Relaxed structures: Ba2FeTaO6

In Ba2FeTaO6, every Ba atom was replaced by Ca or Pb. Each began in the structure of Ba2FeTaO6, and the atoms and the lattice relaxed within its symmetry.

Pb2FeTaO6 (P4/mmm), held on the lattice of Ba2FeTaO6, spin-polarized, relaxed in PBE (VASP):
{"group": "P4/mmm", "cell": {"a": 4.035, "c": 8.536}, "sites": [["Fe", "1a", 0, 0, 0], ["O", "2e", 0, 0.5, 0.5], ["O", "2f", 0, 0.5, 0], ["O", "2g", 0, 0, 0.2628], ["Pb", "2h", 0.5, 0.5, 0.2168], ["Ta", "1b", 0, 0, 0.5]]}
